Relaxed structures: YNi2P2

Films of YNi2P2 with (100) faces were cut to different thicknesses. Each has the bulk's composition, and bare surfaces. The in-plane lattice was held at the bulk's, and all atoms relaxed.

The (100) surface of YNi2P2 (I4/mmm), 3.8 Å film, relaxed in PBEsol (VASP):
10
Lattice="9.3044 0 0 0 3.829 0 0 0 14.9145" pbc="T T F"
P 1.206 1.914 6.374
P 8.098 1.914 6.374
Ni 2.229 0 6.678
Ni 7.075 0 6.678
Y 4.652 1.914 6.672
Y 0 0 8.243
Ni 2.423 1.914 8.237
Ni 6.881 1.914 8.237
P 3.446 0 8.541
P 5.858 0 8.541

The (100) surface of YNi2P2 (I4/mmm), 5.7 Å film, relaxed in PBEsol (VASP):
15
Lattice="9.3044 0 0 0 3.829 0 0 0 16.829" pbc="T T F"
P 1.136 1.914 6.395
P 8.168 1.914 6.395
Y 4.652 1.914 6.616
Ni 2.194 0 6.665
Ni 7.11 0 6.665
Y 0 0 8.414
P 3.483 0 8.414
P 5.822 0 8.414
Ni 2.281 1.914 8.414
Ni 7.024 1.914 8.414
Ni 2.194 0 10.164
Ni 7.11 0 10.164
Y 4.652 1.914 10.213
P 1.136 1.914 10.434
P 8.168 1.914 10.434

The (100) surface of YNi2P2 (I4/mmm), 7.7 Å film, relaxed in PBEsol (VASP):
20
Lattice="9.3044 0 0 0 3.829 0 0 0 18.7435" pbc="T T F"
P 1.149 1.914 6.397
P 8.156 1.914 6.397
Y 4.652 1.914 6.591
Ni 2.172 0 6.657
Ni 7.132 0 6.657
P 3.491 0 8.373
P 5.813 0 8.373
Ni 2.299 1.914 8.435
Ni 7.006 1.914 8.435
Y 0 0 8.452
Ni 2.354 0 10.309
Ni 6.951 0 10.309
Y 4.652 1.914 10.292
P 1.161 1.914 10.37
P 8.143 1.914 10.37
Ni 2.48 1.914 12.086
Ni 6.825 1.914 12.086
Y 0 0 12.153
P 3.504 0 12.346
P 5.801 0 12.346
